Relaxed structures: SnSiGeO6

One point defect at a time was put into SnSiGeO6: O vacancy (site 5 of 6); O vacancy (site 6 of 6). The perfect cell has 27 atoms. Its lattice was held, and the atoms relaxed.

A neutral O vacancy (site 6 of 6) in SnSiGeO6 (P1), 27-atom cell, relaxed in r2SCAN (doubtful: the result may have an error that comes from the set-up or the analysis):
26
Lattice="-2.2944 4.3451 -5.7468 5.1369 0.0209 -5.7552 -2.9825 -4.3276 -5.7424" pbc="T T T"
O -1.651 0.25 -13.56
O 1.13 -1.148 -13.064
Ge -2.897 0.032 -12.37
O 1.403 1.524 -12.01
O -2.171 -0.509 -10.863
Si 1.542 2.394 -10.612
Si -1.604 -1.977 -10.462
O 3.052 2.557 -10.131
O -0.193 -1.865 -9.75
O 2.894 -2.709 -9.483
O 0.664 1.655 -9.452
Sn -1.074 1.966 -8.685
Sn 1.238 -2.406 -8.549
O 3.477 0.423 -7.953
O -1.706 0.305 -7.929
O -1.114 3.293 -7.261
O 1.203 -1.049 -7.184
Ge -2.918 0.019 -6.701
Ge 2.394 0.103 -6.65
O -1.378 -2.794 -6.253
O 1.372 1.42 -6.041
O -2.136 -0.515 -5.219
O 3.197 -0.481 -5.205
Si -1.409 -1.92 -4.866
O 0.085 -1.633 -4.323
Sn -0.719 1.905 -3.091

A neutral O vacancy (site 6 of 6) in SnSiGeO6 (P1), 27-atom cell, relaxed in PBE (doubtful: the result may have an error that comes from the set-up or the analysis):
26
Lattice="-2.3514 4.4521 -5.8448 5.2244 0.0111 -5.8451 -3.0387 -4.4306 -5.8447" pbc="T T T"
O -1.667 0.299 -13.769
O 1.164 -1.151 -13.301
Ge -2.946 0.037 -12.587
O 1.428 1.519 -12.182
O -2.222 -0.579 -11.08
Si 1.542 2.422 -10.789
Si -1.649 -2.051 -10.654
O 3.059 2.593 -10.281
O -0.263 -1.92 -9.87
O 2.881 -2.761 -9.659
O 0.628 1.707 -9.618
Sn -1.119 2.047 -8.832
Sn 1.226 -2.434 -8.689
O -1.725 0.36 -8.058
O 3.548 0.455 -8.068
O -1.134 3.418 -7.419
O 1.225 -1.052 -7.319
Ge -2.95 0.025 -6.822
Ge 2.456 0.086 -6.76
O -1.396 -2.896 -6.33
O 1.411 1.403 -6.108
O -2.15 -0.558 -5.342
O 3.264 -0.546 -5.314
Si -1.456 -1.986 -4.95
O 0.043 -1.698 -4.377
Sn -0.756 1.981 -3.149
